Crystal record: Nb4VC2N3 (P-6m2)

The starting structure is that of NbN (P-6m2), with 1/5 of the Nb replaced by V and 2/5 of the N replaced by C in one ordered arrangement.

Quantum ESPRESSO relaxed the cell in PBEsol, with GBRV 1.5 ultrasoft PBEsol pseudopotentials, cutoffs of 40 Ry for the orbitals and 320 Ry for the density, and Gaussian smearing of 0.1 eV. A copy was also relaxed with the machine-learned potential PET-MAD-S 1.6 and r2SCAN (VASP).

Computing times, on virtual CPUs of a shared server
Method | k-points | One run
PBEsol (Quantum ESPRESSO) | 13×13×2 | 2.1 min on 4 CPUs
r2SCAN (VASP) | 13×13×2 | not given
PET-MAD-S 1.6 | n/a | under 1 s on 1 CPU
One run is the wall time to compute the 10-atom cell from scratch, at fixed geometry with those k-points, plus any analysis of its bands, orbitals and charges, which differs between methods.

The density of states is a broadened average over interpolated bands, and can be 20% or more from the value at the Fermi level itself. The formation energy's elemental references include diamond-cubic C. The k-mesh alone can make changes of about 3% in the density of states, so its trend here is hardly resolved.

Formation energy (eV/atom): PBEsol gives −0.900, PET-MAD-S 1.6 gives −0.969, r2SCAN gives −0.828
Volume per atom (Å³): PBEsol gives 10.46, PET-MAD-S 1.6 gives 10.74, r2SCAN gives 10.88
Bulk modulus (GPa): PET-MAD-S 1.6 gives 251
Density of states at E_F (states/eV per atom): PBEsol gives 0.49, r2SCAN gives 0.49

It has no band gap in PBEsol, and the states at the Fermi level are mainly Nb d and V d.

At 0 K, PET-MAD-S 1.6 finds no imaginary vibration in a supercell of 40 atoms.

The crystal is hexagonal (P-6m2). Its primitive cell in extended XYZ format, in Å:
10
Lattice="1.4685 2.5435 0 1.4685 -2.5435 0 0 0 -14.0015" pbc="T T T"
C 1.468 -0.848 -5.704
C 1.468 -0.848 -8.297
N 1.468 -0.848 0
N 1.468 -0.848 -2.817
N 1.468 -0.848 -11.185
V 1.468 0.848 -7.001
Nb 1.468 0.848 -1.426
Nb 1.468 0.848 -4.296
Nb 1.468 0.848 -9.706
Nb 1.468 0.848 -12.575